Orthorhombic MgGeSbAs from first principles

MgGeSbAs was derived from MgGeAs2 (I-42d) by replacing 50% of the As by Sb in an ordered pattern, then rearranging the Mg and Ge atoms into a pattern of space group C2.

We optimised the atoms and lattice with plane-wave r2SCAN in VASP, keeping the symmetry. We then ran the hybrid HSE06 (VASP) on the result. For comparison we relaxed it with PBEsol (VASP).

Computing times, on virtual CPUs of a shared Intel Xeon server
Method | k-points | One run
r2SCAN (VASP) | 4×4×4 | not given
r2SCAN (GPAW) | 4×4×4 | 5.1 min on 8 CPUs
PBEsol (VASP) | 4×4×4 | not given
MS2 (VASP) | 4×4×4 | not given
OFR2 (VASP) | 4×4×4 | not given
HSE06 (VASP) | 4×4×4 | not given
One run is the wall time to compute the 16-atom cell from scratch, at fixed geometry with those k-points, plus any analysis of its bands, orbitals and charges, which differs between methods. HSE06 (VASP) takes its exact exchange from every second k-point along each axis.

HSE06 tends to make a metal's bands too wide and its moments too large, so a GGA is often nearer to measurement. The density of states is a broadened average over interpolated bands, and can be 20% or more from the value at the Fermi level itself.

data_MgGeSbAs
_symmetry_space_group_name_H-M 'Ama2'
_symmetry_Int_Tables_number 40
_cell_length_a 8.75
_cell_length_b 8.669
_cell_length_c 11.878
_cell_angle_alpha 90
_cell_angle_beta 90
_cell_angle_gamma 90
loop_
_atom_site_label
_atom_site_fract_x
_atom_site_fract_y
_atom_site_fract_z
Ge1 0.25 0.2438 0.7563
Mg1 0 0 0.9731
Ge2 0 0 0.5033
Mg2 0.25 0.2672 0.2656
Sb1 0.5057 0.242 0.1249
As1 0.75 0.0096 0.3784
As2 0.25 0.023 0.8734

Property | Method and value
Formation energy (eV/atom) | r2SCAN gives −0.168, PBEsol gives −0.059
Volume per atom (Å³) | r2SCAN gives 28.15, PBEsol gives 27.94
Density of states within 0.4 eV of E_F (states/eV per atom) | r2SCAN gives 0.24, HSE06 gives 0.15, PBEsol gives 0.28

It has no band gap in r2SCAN, and the states at the Fermi level are mainly As p and Sb p. It has none in HSE06 either.

At 0 K, the machine-learned potential MACE-MPA-0 finds no imaginary vibration at the zone centre. In r2SCAN another ordering, of space group C2, lies 57 meV/atom lower.